Relaxed structures: TaWSSe3

One point defect at a time was put into TaWSSe3: S interstitial; O interstitial. The perfect cell has 24 atoms. Its lattice was held, and the atoms relaxed.

A neutral S interstitial in TaWSSe3 (P3m1), 24-atom cell, relaxed in rVV10:
25
Lattice="0 -5.8797 3.3946 0 5.8797 3.3946 -12.7965 0 0" pbc="T T T"
S -2 -2.875 1.697
S -11.886 -2.806 1.697
Ta -6.266 -0.913 1.697
W -0.522 -0.889 1.697
Se -4.475 0.992 1.697
Se -7.996 1.059 1.697
Ta -6.165 2.084 3.266
Se -11.56 -5.805 3.42
S -1.947 -5.795 3.367
W -0.477 -3.838 3.4
Se -7.983 -1.892 3.388
Se -4.482 -1.889 3.354
Se -11.56 0.075 3.369
S -1.947 0.085 3.423
W -0.477 2.042 3.389
Se -7.983 3.988 3.401
Se -4.482 3.99 3.435
Ta -6.165 -3.796 3.523
Se -11.53 -2.876 5.092
S -1.936 -2.852 5.092
Ta -6.167 -1.093 5.092
W -0.429 -0.907 5.092
Se -7.625 1.015 5.092
Se -4.598 1.022 5.092
Se -9.754 1.947 5.092

A neutral O interstitial in TaWSSe3 (P3m1), 24-atom cell, relaxed in rVV10:
25
Lattice="0 -5.8797 3.3946 0 5.8797 3.3946 -12.7965 0 0" pbc="T T T"
Se -11.189 -2.867 1.697
S -1.595 -2.872 1.697
O -5.961 -2.601 1.697
W -0.083 -0.912 1.697
Ta -6.618 -0.777 1.697
Se -4.692 0.86 1.697
Se -8.206 1.213 1.697
Se -4.503 3.868 2.924
Ta -6.354 -3.913 3.345
Se -8.202 4.049 3.336
Se -11.188 -5.816 3.393
S -1.588 -5.812 3.394
W -0.075 -3.856 3.389
Se -11.188 0.064 3.396
S -1.588 0.068 3.395
Ta -6.354 1.967 3.445
W -0.075 2.024 3.4
Se -8.202 -1.831 3.453
Se -4.503 -2.012 3.866
Se -11.191 -2.87 5.092
S -1.558 -2.894 5.092
W -0.082 -0.916 5.092
Ta -6.528 -0.775 5.092
Se -4.564 0.962 5.092
Se -8.22 1.149 5.092
